Relaxed structures: Sn4S3Te

Hydrostatic pressure was applied to Sn4S3Te. The atoms and the lattice relaxed at each pressure.

Sn4S3Te (Cmmm), unstable to distortion according to a learned potential, relaxed in SG4 (VASP):
{"group": "Cmmm", "cell": {"a": 8.253, "b": 11.715, "c": 4.156}, "sites": [["S", "2c", 0, 0.5, 0.5], ["S", "4e", 0.25, 0.25, 0], ["Sn", "4g", 0.2308, 0.5, 0], ["Sn", "4j", 0, 0.2588, 0.5], ["Te", "2d", 0, 0, 0.5]]}

Sn4S3Te (Cmmm), at 2 GPa, relaxed in r2SCAN (VASP):
{"group": "Cmmm", "cell": {"a": 8.295, "b": 11.772, "c": 4.177}, "sites": [["S", "2c", 0, 0.5, 0.5], ["S", "4e", 0.25, 0.25, 0], ["Sn", "4g", 0.2319, 0.5, 0], ["Sn", "4j", 0, 0.2583, 0.5], ["Te", "2d", 0, 0, 0.5]]}

Sn4S3Te (Cmmm), at 2 GPa, relaxed in PBEsol (GPAW):
{"group": "Cmmm", "cell": {"a": 8.189, "b": 11.62, "c": 4.121}, "sites": [["S", "2c", 0, 0.5, 0.5], ["S", "4e", 0.25, 0.25, 0], ["Sn", "4g", 0.2311, 0.5, 0], ["Sn", "4j", 0, 0.2586, 0.5], ["Te", "2d", 0, 0, 0.5]]}

Sn4S3Te (Cmmm), at 2 GPa, relaxed in SG4 (VASP):
{"group": "Cmmm", "cell": {"a": 8.158, "b": 11.591, "c": 4.115}, "sites": [["S", "2c", 0, 0.5, 0.5], ["S", "4e", 0.25, 0.25, 0], ["Sn", "4g", 0.2305, 0.5, 0], ["Sn", "4j", 0, 0.259, 0.5], ["Te", "2d", 0, 0, 0.5]]}

Sn4S3Te (Cmmm), at 4 GPa, relaxed in r2SCAN (VASP):
{"group": "Cmmm", "cell": {"a": 8.205, "b": 11.654, "c": 4.138}, "sites": [["S", "2c", 0, 0.5, 0.5], ["S", "4e", 0.25, 0.25, 0], ["Sn", "4g", 0.2316, 0.5, 0], ["Sn", "4j", 0, 0.2585, 0.5], ["Te", "2d", 0, 0, 0.5]]}

Sn4S3Te (Cmmm), at 4 GPa, relaxed in PBEsol (GPAW):
{"group": "Cmmm", "cell": {"a": 8.099, "b": 11.508, "c": 4.087}, "sites": [["S", "2c", 0, 0.5, 0.5], ["S", "4e", 0.25, 0.25, 0], ["Sn", "4g", 0.2308, 0.5, 0], ["Sn", "4j", 0, 0.2588, 0.5], ["Te", "2d", 0, 0, 0.5]]}

Sn4S3Te (Cmmm), at 4 GPa, relaxed in SG4 (VASP):
{"group": "Cmmm", "cell": {"a": 8.074, "b": 11.482, "c": 4.081}, "sites": [["S", "2c", 0, 0.5, 0.5], ["S", "4e", 0.25, 0.25, 0], ["Sn", "4g", 0.2301, 0.5, 0], ["Sn", "4j", 0, 0.2591, 0.5], ["Te", "2d", 0, 0, 0.5]]}

Sn4S3Te (Cmmm), at 6 GPa, relaxed in r2SCAN (VASP):
{"group": "Cmmm", "cell": {"a": 8.116, "b": 11.55, "c": 4.108}, "sites": [["S", "2c", 0, 0.5, 0.5], ["S", "4e", 0.25, 0.25, 0], ["Sn", "4g", 0.2312, 0.5, 0], ["Sn", "4j", 0, 0.2586, 0.5], ["Te", "2d", 0, 0, 0.5]]}

Sn4S3Te (Cmmm), at 6 GPa, relaxed in PBEsol (GPAW):
{"group": "Cmmm", "cell": {"a": 8.026, "b": 11.411, "c": 4.054}, "sites": [["S", "2c", 0, 0.5, 0.5], ["S", "4e", 0.25, 0.25, 0], ["Sn", "4g", 0.2305, 0.5, 0], ["Sn", "4j", 0, 0.259, 0.5], ["Te", "2d", 0, 0, 0.5]]}

Sn4S3Te (Cmmm), at 6 GPa, relaxed in SG4 (VASP):
{"group": "Cmmm", "cell": {"a": 7.997, "b": 11.385, "c": 4.051}, "sites": [["S", "2c", 0, 0.5, 0.5], ["S", "4e", 0.25, 0.25, 0], ["Sn", "4g", 0.2299, 0.5, 0], ["Sn", "4j", 0, 0.2594, 0.5], ["Te", "2d", 0, 0, 0.5]]}

Sn4S3Te (Cmmm), at 8 GPa, relaxed in r2SCAN (VASP):
{"group": "Cmmm", "cell": {"a": 8.039, "b": 11.456, "c": 4.08}, "sites": [["S", "2c", 0, 0.5, 0.5], ["S", "4e", 0.25, 0.25, 0], ["Sn", "4g", 0.2308, 0.5, 0], ["Sn", "4j", 0, 0.2588, 0.5], ["Te", "2d", 0, 0, 0.5]]}

Sn4S3Te (Cmmm), at 8 GPa, relaxed in PBEsol (GPAW):
{"group": "Cmmm", "cell": {"a": 7.956, "b": 11.322, "c": 4.027}, "sites": [["S", "2c", 0, 0.5, 0.5], ["S", "4e", 0.25, 0.25, 0], ["Sn", "4g", 0.2302, 0.5, 0], ["Sn", "4j", 0, 0.2591, 0.5], ["Te", "2d", 0, 0, 0.5]]}

Sn4S3Te (Cmmm), at 8 GPa, relaxed in SG4 (VASP):
{"group": "Cmmm", "cell": {"a": 7.927, "b": 11.299, "c": 4.024}, "sites": [["S", "2c", 0, 0.5, 0.5], ["S", "4e", 0.25, 0.25, 0], ["Sn", "4g", 0.2295, 0.5, 0], ["Sn", "4j", 0, 0.2595, 0.5], ["Te", "2d", 0, 0, 0.5]]}
